Relaxed structures: Sr4CdInSi2

In Sr4CdInSi2, a fraction x of the Si atoms was replaced by Sn. Every composition used one cell of 16 atoms with 4 of these sites, and the atoms and the lattice relaxed.

Sr4CdInSi2 (Pmm2), relaxed in r2SCAN (VASP):
{"group": "Pmm2", "cell": {"a": 4.489, "b": 4.755, "c": 11.981}, "sites": [["Cd", "1a", 0, 0, 0.3026], ["In", "1b", 0, 0.5, 0.7967], ["Si", "1c", 0.5, 0, 0.4306], ["Si", "1d", 0.5, 0.5, 0.9323], ["Sr", "1a", 0, 0, 0.0017], ["Sr", "1b", 0, 0.5, 0.4991], ["Sr", "1c", 0.5, 0, 0.7147], ["Sr", "1d", 0.5, 0.5, 0.2196]]}

Sr4CdInSi2 (Pmm2), relaxed in PBEsol (VASP):
{"group": "Pmm2", "cell": {"a": 4.437, "b": 4.691, "c": 11.849}, "sites": [["Cd", "1a", 0, 0, 0.3021], ["In", "1b", 0, 0.5, 0.7965], ["Si", "1c", 0.5, 0, 0.4306], ["Si", "1d", 0.5, 0.5, 0.933], ["Sr", "1a", 0, 0, 0.0028], ["Sr", "1b", 0, 0.5, 0.4994], ["Sr", "1c", 0.5, 0, 0.7137], ["Sr", "1d", 0.5, 0.5, 0.219]]}

Sr8Cd2In2SnSi3 (Fmm2), relaxed in PBEsol (VASP):
{"group": "Fmm2", "cell": {"a": 8.954, "b": 9.47, "c": 23.91}, "sites": [["Cd", "8d", 0.2393, 0, 0.6021], ["In", "8b", 0.25, 0.25, 0.3512], ["Si", "4a", 0, 0, 0.5347], ["Si", "8c", 0, 0.2499, 0.7835], ["Sn", "4a", 0, 0, 0.0314], ["Sr", "4a", 0, 0, 0.3929], ["Sr", "4a", 0, 0, 0.8879], ["Sr", "8b", 0.25, 0.25, 0.4995], ["Sr", "8c", 0, 0.2476, 0.1425], ["Sr", "8d", 0.2496, 0, 0.2492]]}

Sr4CdInSnSi (Cm), relaxed in PBEsol (VASP):
{"group": "Cm", "cell": {"a": 9.527, "b": 9.126, "c": 12.892, "beta": 111.55}, "sites": [["Cd", "4b", 0.3987, 0.2599, 0.298], ["In", "4b", 0.3957, 0.2376, 0.7924], ["Si", "2a", 0.4633, 0.5, 0.4283], ["Si", "2a", 0.4658, 0, 0.9309], ["Sn", "2a", 0.4697, 0.5, 0.939], ["Sn", "2a", 0.4705, 0, 0.4363], ["Sr", "2a", 0.0987, 0, 0.7108], ["Sr", "2a", 0.1071, 0.5, 0.2162], ["Sr", "2a", 0.1141, 0, 0.2252], ["Sr", "2a", 0.1171, 0.5, 0.7214], ["Sr", "4b", 0.2498, 0.2485, 0.4998], ["Sr", "4b", 0.2513, 0.2494, 0.003]]}

Sr8Cd2In2Sn3Si (Fmm2), relaxed in PBEsol (VASP):
{"group": "Fmm2", "cell": {"a": 9.215, "b": 9.538, "c": 24.279}, "sites": [["Cd", "8b", 0.25, 0.25, 0.3547], ["In", "8d", 0.2377, 0, 0.1032], ["Si", "4a", 0, 0, 0.035], ["Sn", "4a", 0, 0, 0.5305], ["Sn", "8c", 0, 0.2476, 0.7819], ["Sr", "4a", 0, 0, 0.3892], ["Sr", "4a", 0, 0, 0.8941], ["Sr", "8b", 0.25, 0.25, 0.4991], ["Sr", "8c", 0, 0.2434, 0.6393], ["Sr", "8d", 0.2483, 0, 0.2489]]}

Sr4CdInSn2 (Pmm2), relaxed in r2SCAN (VASP):
{"group": "Pmm2", "cell": {"a": 4.739, "b": 4.888, "c": 12.288}, "sites": [["Cd", "1c", 0.5, 0, 0.2941], ["In", "1d", 0.5, 0.5, 0.7888], ["Sn", "1a", 0, 0, 0.434], ["Sn", "1b", 0, 0.5, 0.936], ["Sr", "1a", 0, 0, 0.7194], ["Sr", "1b", 0, 0.5, 0.2228], ["Sr", "1c", 0.5, 0, 0.0022], ["Sr", "1d", 0.5, 0.5, 0.4999]]}

Sr4CdInSn2 (Pmm2), relaxed in PBEsol (VASP):
{"group": "Pmm2", "cell": {"a": 4.693, "b": 4.783, "c": 12.189}, "sites": [["Cd", "1a", 0, 0, 0.2928], ["In", "1b", 0, 0.5, 0.7885], ["Sn", "1c", 0.5, 0, 0.4351], ["Sn", "1d", 0.5, 0.5, 0.9365], ["Sr", "1a", 0, 0, 0.0035], ["Sr", "1b", 0, 0.5, 0.5006], ["Sr", "1c", 0.5, 0, 0.7187], ["Sr", "1d", 0.5, 0.5, 0.2216]]}
